Rb3ReO4 (Imm2)

Rb3ReO4 was derived from Cs3ReO4 (Imm2) by replacing Cs by Rb.

We optimised the atoms and lattice with plane-wave PBEsol in VASP, keeping the symmetry. We then ran the hybrid HSEsol (VASP) on the result. For comparison we relaxed it with the machine-learned potential MACE-MPA-0+D3(BJ).

Computing times, on virtual CPUs of a shared Intel Xeon server
Method | k-points | One run
PBEsol (VASP) | 5×5×5 | not given
r2SCAN (Quantum ESPRESSO) | 5×5×5 | 7.6 min on 6 CPUs
TASK (VASP) | 5×5×5 | not given
HSEsol (VASP) | 3×3×3 | not given
MACE-MPA-0+D3(BJ) | n/a | under 1 s on 1 CPU
One run is the wall time to compute the 8-atom cell from scratch, at fixed geometry with those k-points, plus any analysis of its bands, orbitals and charges, which differs between methods. Semilocal runs correct the energies, forces and stresses of HSEsol (VASP) for a coarse k-mesh, and a single run's time leaves them out.

A machine-learned potential finds that this structure, once disturbed, distorts and gains at least 20 meV per atom. Spin-orbit coupling is left out of the properties listed below, though the crystal holds Re. HSEsol is HSE06's screened hybrid on PBEsol in place of PBE.

The crystal is orthorhombic, Imm2 (No. 44), with a = 6.419 Å, b = 9.146 Å, c = 5.957 Å. Its sites are O 4c (0.231, 0, 0.626), 4d (0, 0.305, 0.960); Rb 2a (0, 0, 0.007), 4d (0, 0.243, 0.508); Re 2b (0, 1/2, 0.031). Re has 4 O at 1.82 to 1.84 Å.

Property | PBEsol | HSEsol | MACE-MPA-0+D3(BJ)
Band gap (eV) | 1.70 | 3.00 | n/a
Formation energy (eV/atom) | −1.617 | n/a | −1.754
Volume per atom (Å³) | 21.86 | n/a | 22.18
Harmonic-mean electron mass (m_e) | 2.121 | 1.888 | n/a
Mean electronic permittivity | 3.28 | n/a | n/a
Highest TO phonon at Γ (cm⁻¹) | 860 | n/a | 823

In PBEsol the gap is indirect; the valence edge is mainly Re d and O p; the conduction edge is mainly Re d and O p. The hybrid HSE06 in the program VASP has no result, as it failed a test of convergence.

At 0 K, PBEsol finds it unstable, with imaginary vibration at the zone centre (down to 31i cm⁻¹).